Hexagonal RuCo2Cu from first principles

RuCo2Cu was derived from RuNi2Cu (P-6m2; itself made from Cu by substitution) by replacing Ni by Co.

Method
GPAW relaxed the cell in PBEsol, with GPAW's PBE PAW data sets, plane waves to 650 eV, Gaussian smearing of 0.1 eV. A copy was also relaxed with the machine-learned potential MACE-MPA-0.

Computing times, on virtual CPUs of a shared server
Method | k-points | One run
PBEsol (GPAW) | 16×16×5 | 2.9 min on 4 CPUs
MACE-MPA-0 | n/a | under 1 s on 1 CPU
One run is the wall time to compute the 4-atom cell from scratch, at fixed geometry with those k-points, plus any analysis of its bands, orbitals and charges, which differs between methods.

The density of states is a broadened average over interpolated bands, and can be 20% or more from the value at the Fermi level itself. The Fermi velocity is from interpolated bands, which at times puts it 10 to 20% too low. The spins were started parallel, and another order may lie lower.

Structure
The crystal is hexagonal (P-6m2). Its primitive cell in extended XYZ format, in Å:
4
Lattice="2.5641 0 0 -1.2821 2.2206 0 0 0 8.1023" pbc="T T T"
Co 0 1.48 2.009
Co 0 1.48 6.093
Cu 0 0 4.051
Ru 0 0 0

Properties
Property | Method and value
Formation energy (eV/atom) | PBEsol gives 0.164, MACE-MPA-0 gives 0.197
Spin moment per atom (μB) | PBEsol gives 0.61
Volume per atom (Å³) | PBEsol gives 11.53, MACE-MPA-0 gives 12.07
Bulk modulus (GPa) | MACE-MPA-0 gives 185
Density of states at E_F (states/eV per atom) | PBEsol gives 0.92
Mean Fermi velocity (10⁵ m/s) | PBEsol gives 3.4

It has no band gap in PBEsol, and the states at the Fermi level are mainly Co d.

Stability
At 0 K, MACE-MPA-0 finds no imaginary vibration in a supercell of 64 atoms. In PBEsol it is unstable against its elements.